Computed properties of Nb3Mo3Ni2 (P4mm)

Nb3Mo3Ni2 was built from W3Mo3Ni2 (P4mm; itself made from Mo3Pt by substitution) by replacing W by Nb.

Method
Structure relaxed by r2SCAN in our DFT code. Relaxed separately: the hybrid HSE06 (our DFT code) and PBEsol (our DFT code).

Computing times, on virtual CPUs of a shared AMD EPYC server
Method | k-points | One run
r2SCAN (our DFT code) | 9×9×5 | 61 s on 1 CPU
PBEsol (our DFT code) | 9×9×5 | 46 s on 1 CPU
MS0 (VASP) | 9×9×5 | not given
r2SCAN (our DFT code, second run) | 9×9×5 | 41 s on 1 CPU
HSE06 (our DFT code) | 7×7×4 | 71 s on 4 CPUs
One run is the wall time to compute the 8-atom cell from scratch, at fixed geometry with those k-points, plus any analysis of its bands, orbitals and charges, which differs between methods.

The cell's proportions changed by 34% as it relaxed. A machine-learned potential finds that this structure, once disturbed, distorts and gains at least 12 meV per atom. The properties listed below are for a state with no moment on Ni. HSE06 tends to make a metal's bands too wide and its moments too large, so a GGA is often nearer to measurement. The density of states is a broadened average over interpolated bands, and can be 20% or more from the value at the Fermi level itself.

Structure
The crystal is tetragonal (P4mm). Its primitive cell in extended XYZ format, in Å:
8
Lattice="0 3.0689 -3.0689 0 3.0689 3.0689 6.4968 0 0" pbc="T T T"
Ni 0.212 0 0
Ni 3.019 0 0
Mo 1.649 1.534 1.534
Mo 1.649 1.534 -1.534
Mo 3.196 3.069 0
Nb 0.064 3.069 0
Nb 4.851 1.534 1.534
Nb 4.851 1.534 -1.534

Stability
At 0 K, PBEsol finds no imaginary vibration at the zone centre, though the machine-learned potential MACE-MPA-0 finds it unstable, with imaginary vibration in a supercell of 64 atoms (down to 41i cm⁻¹). In r2SCAN it is unstable against its elements.

Properties
Property | r2SCAN | HSE06 | PBEsol
Formation energy (eV/atom) | 0.061 | 0.113 | 0.036
Volume per atom (Å³) | 15.30 | 15.13 | 14.98
Bulk modulus (GPa) | 211 | 217 | 219
Density of states at E_F (states/eV per atom) | 0.91 | 0.66 | 0.94
Shear modulus (GPa) | 72 | 72 | 75

It has no band gap in r2SCAN, and the states at the Fermi level are mainly Nb d, Mo d and Ni d. It has none in HSE06 either. The machine-learned potential MACE-MPA-0 disagrees on the shear modulus, giving 47 GPa.